Relaxed structures: BaO

Biaxial strain was applied to BaO in the (10-10) plane. Positive strain is tensile. The atoms and the rest of the lattice relaxed, so that the only stress is the imposed one.

BaO (P63/mmc), relaxed in r2SCAN+D4 (VASP):
{"group": "P6_3/mmc", "cell": {"a": 3.775, "c": 6.6}, "sites": [["Ba", "2c", "1/3", "2/3", 0.25], ["O", "2a", 0, 0, 0]]}

BaO (P63/mmc), -1% biaxial strain in the (10-10) plane, relaxed in HSE06 (VASP):
{"group": "Cmcm", "cell": {"a": 3.743, "b": 6.605, "c": 6.528}, "sites": [["Ba", "4c", 0, 0.3337, 0.75], ["O", "4a", 0, 0, 0]]}

BaO (P63/mmc), -1% biaxial strain in the (10-10) plane, relaxed in PBEsol (GPAW):
{"group": "Cmcm", "cell": {"a": 3.733, "b": 6.59, "c": 6.503}, "sites": [["Ba", "4c", 0, 0.3333, 0.75], ["O", "4a", 0, 0, 0]]}

BaO (P63/mmc), -1% biaxial strain in the (10-10) plane, relaxed in r2SCAN+D4 (VASP):
{"group": "Cmcm", "cell": {"a": 3.738, "b": 6.598, "c": 6.534}, "sites": [["Ba", "4c", 0, 0.3334, 0.75], ["O", "4a", 0, 0, 0]]}

BaO (P63/mmc), -1% biaxial strain in the (10-10) plane, relaxed in LDA (SIESTA):
{"group": "Cmcm", "cell": {"a": 3.685, "b": 6.507, "c": 6.429}, "sites": [["Ba", "4c", 0, 0.333, 0.75], ["O", "4a", 0, 0, 0]]}

BaO (P63/mmc), -2% biaxial strain in the (10-10) plane, relaxed in HSE06 (VASP):
{"group": "Cmcm", "cell": {"a": 3.705, "b": 6.666, "c": 6.462}, "sites": [["Ba", "4c", 0, 0.334, 0.75], ["O", "4a", 0, 0, 0]]}

BaO (P63/mmc), -2% biaxial strain in the (10-10) plane, relaxed in PBEsol (GPAW):
{"group": "Cmcm", "cell": {"a": 3.696, "b": 6.651, "c": 6.437}, "sites": [["Ba", "4c", 0, 0.3333, 0.75], ["O", "4a", 0, 0, 0]]}

BaO (P63/mmc), -2% biaxial strain in the (10-10) plane, relaxed in r2SCAN+D4 (VASP):
{"group": "Cmcm", "cell": {"a": 3.7, "b": 6.66, "c": 6.468}, "sites": [["Ba", "4c", 0, 0.3334, 0.75], ["O", "4a", 0, 0, 0]]}

BaO (P63/mmc), -2% biaxial strain in the (10-10) plane, relaxed in LDA (SIESTA):
{"group": "Cmcm", "cell": {"a": 3.647, "b": 6.569, "c": 6.364}, "sites": [["Ba", "4c", 0, 0.3326, 0.75], ["O", "4a", 0, 0, 0]]}

BaO (P63/mmc), -3% biaxial strain in the (10-10) plane, relaxed in HSE06 (VASP):
{"group": "Cmcm", "cell": {"a": 3.667, "b": 6.727, "c": 6.396}, "sites": [["Ba", "4c", 0, 0.3344, 0.75], ["O", "4a", 0, 0, 0]]}

BaO (P63/mmc), -3% biaxial strain in the (10-10) plane, relaxed in PBEsol (GPAW):
{"group": "Cmcm", "cell": {"a": 3.658, "b": 6.716, "c": 6.371}, "sites": [["Ba", "4c", 0, 0.3332, 0.75], ["O", "4a", 0, 0, 0]]}

BaO (P63/mmc), -3% biaxial strain in the (10-10) plane, relaxed in r2SCAN (VASP):
{"group": "Cmcm", "cell": {"a": 3.672, "b": 6.741, "c": 6.416}, "sites": [["Ba", "4c", 0, 0.3335, 0.75], ["O", "4a", 0, 0, 0]]}

BaO (P63/mmc), -3% biaxial strain in the (10-10) plane, relaxed in r2SCAN+D4 (VASP):
{"group": "Cmcm", "cell": {"a": 3.662, "b": 6.723, "c": 6.402}, "sites": [["Ba", "4c", 0, 0.3333, 0.75], ["O", "4a", 0, 0, 0]]}

BaO (P63/mmc), -3% biaxial strain in the (10-10) plane, relaxed in LDA (SIESTA):
{"group": "Cmcm", "cell": {"a": 3.61, "b": 6.633, "c": 6.299}, "sites": [["Ba", "4c", 0, 0.3322, 0.75], ["O", "4a", 0, 0, 0]]}

BaO (P63/mmc), -3% biaxial strain in the (10-10) plane, other dimensions held, relaxed in HSE06 (VASP):
{"group": "Cmcm", "cell": {"a": 3.667, "b": 6.548, "c": 6.396}, "sites": [["Ba", "4c", 0, 0.3329, 0.75], ["O", "4a", 0, 0, 0]]}

BaO (P63/mmc), -3% biaxial strain in the (10-10) plane, other dimensions held, relaxed in PBEsol (GPAW):
{"group": "Cmcm", "cell": {"a": 3.658, "b": 6.531, "c": 6.371}, "sites": [["Ba", "4c", 0, 0.3325, 0.75], ["O", "4a", 0, 0, 0]]}

BaO (P63/mmc), -3% biaxial strain in the (10-10) plane, other dimensions held, relaxed in r2SCAN (VASP):
{"group": "Cmcm", "cell": {"a": 3.672, "b": 6.556, "c": 6.416}, "sites": [["Ba", "4c", 0, 0.3325, 0.75], ["O", "4a", 0, 0, 0]]}

BaO (P63/mmc), -3% biaxial strain in the (10-10) plane, other dimensions held, relaxed in r2SCAN+D4 (VASP):
{"group": "Cmcm", "cell": {"a": 3.662, "b": 6.539, "c": 6.402}, "sites": [["Ba", "4c", 0, 0.3325, 0.75], ["O", "4a", 0, 0, 0]]}

BaO (P63/mmc), -3% biaxial strain in the (10-10) plane, other dimensions held, relaxed in LDA (SIESTA):
{"group": "Cmcm", "cell": {"a": 3.61, "b": 6.447, "c": 6.299}, "sites": [["Ba", "4c", 0, 0.332, 0.75], ["O", "4a", 0, 0, 0]]}
